Relaxed structures: AlN

Films of AlN with (110) faces were cut to different thicknesses. Each has the bulk's composition, and bare surfaces. The in-plane lattice was held at the bulk's, and all atoms relaxed.

The (110) surface of AlN (Fm-3m), 5.7 Å film, relaxed in PBEsol (Quantum ESPRESSO):
8
Lattice="4.0489 0 0 0 2.863 0 0 0 17.3008" pbc="T T F"
N 2.024 1.432 6.535
Al 0 1.432 6.652
Al 2.024 0 7.797
N 0 0 7.909
N 2.024 1.432 9.392
Al 0 1.432 9.504
Al 2.024 0 10.649
N 0 0 10.766

The (110) surface of AlN (Fm-3m), 11.5 Å film, relaxed in PBEsol (Quantum ESPRESSO):
16
Lattice="4.0489 0 0 0 2.863 0 0 0 23.0353" pbc="T T F"
N 2.024 1.432 6.549
Al 0 1.432 6.632
Al 2.024 0 7.845
N 0 0 7.922
Al 0 1.432 9.406
N 2.024 1.432 9.381
N 0 0 10.796
Al 2.024 0 10.778
N 2.024 1.432 12.239
Al 0 1.432 12.257
Al 2.024 0 13.629
N 0 0 13.654
N 2.024 1.432 15.113
Al 0 1.432 15.191
Al 2.024 0 16.403
N 0 0 16.487

The (110) surface of AlN (Fm-3m), 17.2 Å film, relaxed in PBEsol (Quantum ESPRESSO):
24
Lattice="4.0489 0 0 0 2.863 0 0 0 28.7697" pbc="T T F"
Al 0 1.432 6.635
N 2.024 1.432 6.552
Al 2.024 0 7.85
N 0 0 7.926
Al 0 1.432 9.407
N 2.024 1.432 9.384
N 0 0 10.802
Al 2.024 0 10.789
Al 0 1.432 12.245
N 2.024 1.432 12.24
N 0 0 13.667
Al 2.024 0 13.664
Al 0 1.432 15.105
N 2.024 1.432 15.102
N 0 0 16.53
Al 2.024 0 16.525
Al 0 1.432 17.981
N 2.024 1.432 17.968
N 0 0 19.386
Al 2.024 0 19.363
N 2.024 1.432 20.843
Al 0 1.432 20.92
Al 2.024 0 22.135
N 0 0 22.217

The (110) surface of AlN (Fm-3m), 22.9 Å film, relaxed in PBEsol (Quantum ESPRESSO):
32
Lattice="4.0489 0 0 0 2.863 0 0 0 34.5042" pbc="T T F"
Al 0 1.432 6.639
N 2.024 1.432 6.557
N 0 0 7.931
Al 2.024 0 7.854
Al 0 1.432 9.41
N 2.024 1.432 9.388
N 0 0 10.806
Al 2.024 0 10.793
Al 0 1.432 12.248
N 2.024 1.432 12.244
N 0 0 13.672
Al 2.024 0 13.669
Al 0 1.432 15.106
N 2.024 1.432 15.105
N 0 0 16.536
Al 2.024 0 16.535
Al 0 1.432 17.969
N 2.024 1.432 17.968
N 0 0 19.399
Al 2.024 0 19.398
Al 0 1.432 20.835
N 2.024 1.432 20.832
N 0 0 22.26
Al 2.024 0 22.256
Al 0 1.432 23.711
N 2.024 1.432 23.698
N 0 0 25.116
Al 2.024 0 25.094
N 2.024 1.432 26.573
Al 0 1.432 26.65
N 0 0 27.947
Al 2.024 0 27.865
